Relaxed structures: TiO2

A uniaxial stress strained TiO2 along [001]. Positive strain is tensile. The atoms and the rest of the lattice relaxed, so that the only stress is the imposed one.

TiO2 (Pbca), relaxed in r2SCAN+D3(BJ)-ATM:
{"group": "Pbca", "cell": {"a": 5.126, "b": 9.172, "c": 5.444}, "sites": [["O", "8c", 0.0355, 0.2304, 0.6104], ["O", "8c", 0.1833, 0.01, 0.8508], ["Ti", "8c", 0.1383, 0.629, 0.5949]]}

TiO2 (Pbca), -1.6% uniaxial strain along [001], relaxed in r2SCAN:
{"group": "Pbca", "cell": {"a": 5.158, "b": 9.245, "c": 5.367}, "sites": [["O", "8c", 0.0357, 0.2297, 0.6092], ["O", "8c", 0.1811, 0.0102, 0.8489], ["Ti", "8c", 0.1385, 0.6289, 0.5953]]}

TiO2 (Pbca), -1.6% uniaxial strain along [001], relaxed in PBEsol:
{"group": "Pbca", "cell": {"a": 5.141, "b": 9.227, "c": 5.352}, "sites": [["O", "8c", 0.0358, 0.2294, 0.6083], ["O", "8c", 0.1825, 0.0103, 0.8496], ["Ti", "8c", 0.1384, 0.6289, 0.596]]}

TiO2 (Pbca), -1.6% uniaxial strain along [001], relaxed in r2SCAN+D3(BJ)-ATM:
{"group": "Pbca", "cell": {"a": 5.148, "b": 9.23, "c": 5.357}, "sites": [["O", "8c", 0.0358, 0.2298, 0.6095], ["O", "8c", 0.1814, 0.01, 0.8485], ["Ti", "8c", 0.1385, 0.629, 0.5954]]}

TiO2 (Pbca), -0.8% uniaxial strain along [001], relaxed in r2SCAN:
{"group": "Pbca", "cell": {"a": 5.147, "b": 9.216, "c": 5.41}, "sites": [["O", "8c", 0.0356, 0.23, 0.6097], ["O", "8c", 0.1821, 0.0102, 0.85], ["Ti", "8c", 0.1384, 0.629, 0.5949]]}

TiO2 (Pbca), -0.8% uniaxial strain along [001], relaxed in PBEsol:
{"group": "Pbca", "cell": {"a": 5.13, "b": 9.197, "c": 5.396}, "sites": [["O", "8c", 0.0356, 0.2297, 0.6088], ["O", "8c", 0.1834, 0.0103, 0.8506], ["Ti", "8c", 0.1382, 0.6289, 0.5957]]}

TiO2 (Pbca), -0.8% uniaxial strain along [001], relaxed in r2SCAN+D3(BJ)-ATM:
{"group": "Pbca", "cell": {"a": 5.137, "b": 9.2, "c": 5.4}, "sites": [["O", "8c", 0.0357, 0.2302, 0.61], ["O", "8c", 0.1825, 0.01, 0.8497], ["Ti", "8c", 0.1384, 0.629, 0.5952]]}

TiO2 (Pbca), +0.8% uniaxial strain along [001], relaxed in r2SCAN:
{"group": "Pbca", "cell": {"a": 5.124, "b": 9.161, "c": 5.498}, "sites": [["O", "8c", 0.0353, 0.2305, 0.6103], ["O", "8c", 0.1836, 0.0101, 0.8519], ["Ti", "8c", 0.138, 0.629, 0.594]]}

TiO2 (Pbca), +0.8% uniaxial strain along [001], relaxed in PBEsol:
{"group": "Pbca", "cell": {"a": 5.107, "b": 9.14, "c": 5.483}, "sites": [["O", "8c", 0.0351, 0.2303, 0.6096], ["O", "8c", 0.185, 0.0103, 0.8525], ["Ti", "8c", 0.1379, 0.6289, 0.5948]]}

TiO2 (Pbca), +0.8% uniaxial strain along [001], relaxed in r2SCAN+D3(BJ)-ATM:
{"group": "Pbca", "cell": {"a": 5.114, "b": 9.144, "c": 5.487}, "sites": [["O", "8c", 0.0353, 0.2307, 0.6107], ["O", "8c", 0.1841, 0.01, 0.8517], ["Ti", "8c", 0.1381, 0.629, 0.5944]]}

TiO2 (Pbca), +1.6% uniaxial strain along [001], relaxed in r2SCAN:
{"group": "Pbca", "cell": {"a": 5.113, "b": 9.135, "c": 5.541}, "sites": [["O", "8c", 0.0351, 0.2307, 0.6106], ["O", "8c", 0.1842, 0.0101, 0.8527], ["Ti", "8c", 0.1378, 0.629, 0.5934]]}

TiO2 (Pbca), +1.6% uniaxial strain along [001], relaxed in PBEsol:
{"group": "Pbca", "cell": {"a": 5.096, "b": 9.113, "c": 5.527}, "sites": [["O", "8c", 0.0348, 0.2305, 0.6099], ["O", "8c", 0.1856, 0.0102, 0.8532], ["Ti", "8c", 0.1378, 0.6289, 0.5943]]}

TiO2 (Pbca), +1.6% uniaxial strain along [001], relaxed in r2SCAN+D3(BJ)-ATM:
{"group": "Pbca", "cell": {"a": 5.103, "b": 9.118, "c": 5.531}, "sites": [["O", "8c", 0.0351, 0.2309, 0.611], ["O", "8c", 0.1848, 0.01, 0.8526], ["Ti", "8c", 0.138, 0.629, 0.5939]]}

TiO2 (Pbca), +1.6% uniaxial strain along [001], other dimensions held, relaxed in r2SCAN:
{"group": "Pbca", "cell": {"a": 5.135, "b": 9.188, "c": 5.541}, "sites": [["O", "8c", 0.0353, 0.2303, 0.6098], ["O", "8c", 0.183, 0.0104, 0.8527], ["Ti", "8c", 0.1372, 0.629, 0.5922]]}

TiO2 (Pbca), +1.6% uniaxial strain along [001], other dimensions held, relaxed in PBEsol:
{"group": "Pbca", "cell": {"a": 5.119, "b": 9.168, "c": 5.527}, "sites": [["O", "8c", 0.035, 0.2301, 0.6091], ["O", "8c", 0.1843, 0.0105, 0.8531], ["Ti", "8c", 0.1374, 0.6289, 0.5931]]}

TiO2 (Pbca), +1.6% uniaxial strain along [001], other dimensions held, relaxed in r2SCAN+D3(BJ)-ATM:
{"group": "Pbca", "cell": {"a": 5.126, "b": 9.171, "c": 5.531}, "sites": [["O", "8c", 0.0353, 0.2305, 0.6102], ["O", "8c", 0.1835, 0.0103, 0.8525], ["Ti", "8c", 0.1375, 0.629, 0.5928]]}
